Relaxed structures: MnGaGe

In MnGaGe, one Ge atom in 8 was replaced by Co, Ni or Cu. All runs used one cell of 24 atoms, in which the atoms and the lattice relaxed.

Co substituting for Ge in MnGaGe (P4/nmm), 1 in 8, spin-polarized, relaxed in PBEsol:
{"group": "I4mm", "cell": {"a": 7.69, "c": 11.593}, "sites": [["Co", "2a", 0, 0, 0.3778], ["Ga", "2a", 0, 0, 0.1665], ["Ga", "2a", 0, 0, 0.6428], ["Ga", "4b", 0, 0.5, 0.1469], ["Ga", "8c", 0.2299, 0.2299, 0.3491], ["Ge", "2a", 0, 0, 0.8565], ["Ge", "4b", 0, 0.5, 0.362], ["Ge", "8c", 0.2481, 0.2481, 0.1369], ["Mn", "8d", 0, 0.246, 0.9968], ["Mn", "8d", 0, 0.2551, 0.5018]]}

Co substituting for Ge in MnGaGe (P4/nmm), 1 in 8, spin-polarized, relaxed in r2SCAN (doubtful):
{"group": "I4mm", "cell": {"a": 8.099, "c": 11.683}, "sites": [["Co", "2a", 0, 0, 0.3853], ["Ga", "2a", 0, 0, 0.1732], ["Ga", "2a", 0, 0, 0.6431], ["Ga", "4b", 0, 0.5, 0.148], ["Ga", "8c", 0.2243, 0.2243, 0.3471], ["Ge", "2a", 0, 0, 0.8577], ["Ge", "4b", 0, 0.5, 0.3606], ["Ge", "8c", 0.248, 0.248, 0.1372], ["Mn", "8d", 0, 0.2453, 0.9942], ["Mn", "8d", 0, 0.2535, 0.5024]]}

Ni substituting for Ge in MnGaGe (P4/nmm), 1 in 8, spin-polarized, relaxed in PBEsol:
{"group": "I4mm", "cell": {"a": 7.668, "c": 11.655}, "sites": [["Ga", "2a", 0, 0, 0.1607], ["Ga", "2a", 0, 0, 0.6456], ["Ga", "4b", 0, 0.5, 0.1479], ["Ga", "8c", 0.2282, 0.2282, 0.3493], ["Ge", "2a", 0, 0, 0.8576], ["Ge", "4b", 0, 0.5, 0.3625], ["Ge", "8c", 0.2481, 0.2481, 0.1378], ["Mn", "8d", 0, 0.2465, 0.9964], ["Mn", "8d", 0, 0.2531, 0.5034], ["Ni", "2a", 0, 0, 0.3672]]}

Ni substituting for Ge in MnGaGe (P4/nmm), 1 in 8, spin-polarized, relaxed in r2SCAN (doubtful):
{"group": "I4mm", "cell": {"a": 8.096, "c": 11.684}, "sites": [["Ga", "2a", 0, 0, 0.1685], ["Ga", "2a", 0, 0, 0.6471], ["Ga", "4b", 0, 0.5, 0.1477], ["Ga", "8c", 0.2213, 0.2213, 0.3465], ["Ge", "2a", 0, 0, 0.8606], ["Ge", "4b", 0, 0.5, 0.3607], ["Ge", "8c", 0.248, 0.248, 0.1376], ["Mn", "8d", 0, 0.247, 0.9944], ["Mn", "8d", 0, 0.2536, 0.5041], ["Ni", "2a", 0, 0, 0.3765]]}

Cu substituting for Ge in MnGaGe (P4/nmm), 1 in 8, spin-polarized, relaxed in PBEsol:
{"group": "I4mm", "cell": {"a": 7.675, "c": 11.667}, "sites": [["Cu", "2a", 0, 0, 0.3619], ["Ga", "2a", 0, 0, 0.1547], ["Ga", "2a", 0, 0, 0.6448], ["Ga", "4b", 0, 0.5, 0.1484], ["Ga", "8c", 0.2328, 0.2328, 0.351], ["Ge", "2a", 0, 0, 0.8575], ["Ge", "4b", 0, 0.5, 0.3621], ["Ge", "8c", 0.2481, 0.2481, 0.1387], ["Mn", "8d", 0, 0.2474, 0.9968], ["Mn", "8d", 0, 0.2538, 0.5036]]}

Cu substituting for Ge in MnGaGe (P4/nmm), 1 in 8, spin-polarized, relaxed in r2SCAN (doubtful):
{"group": "I4mm", "cell": {"a": 8.082, "c": 11.748}, "sites": [["Cu", "2a", 0, 0, 0.3667], ["Ga", "2a", 0, 0, 0.1588], ["Ga", "2a", 0, 0, 0.6476], ["Ga", "4b", 0, 0.5, 0.1488], ["Ga", "8c", 0.23, 0.23, 0.3488], ["Ge", "2a", 0, 0, 0.8598], ["Ge", "4b", 0, 0.5, 0.3604], ["Ge", "8c", 0.2482, 0.2482, 0.1391], ["Mn", "8d", 0, 0.2484, 0.9957], ["Mn", "8d", 0, 0.2525, 0.5036]]}
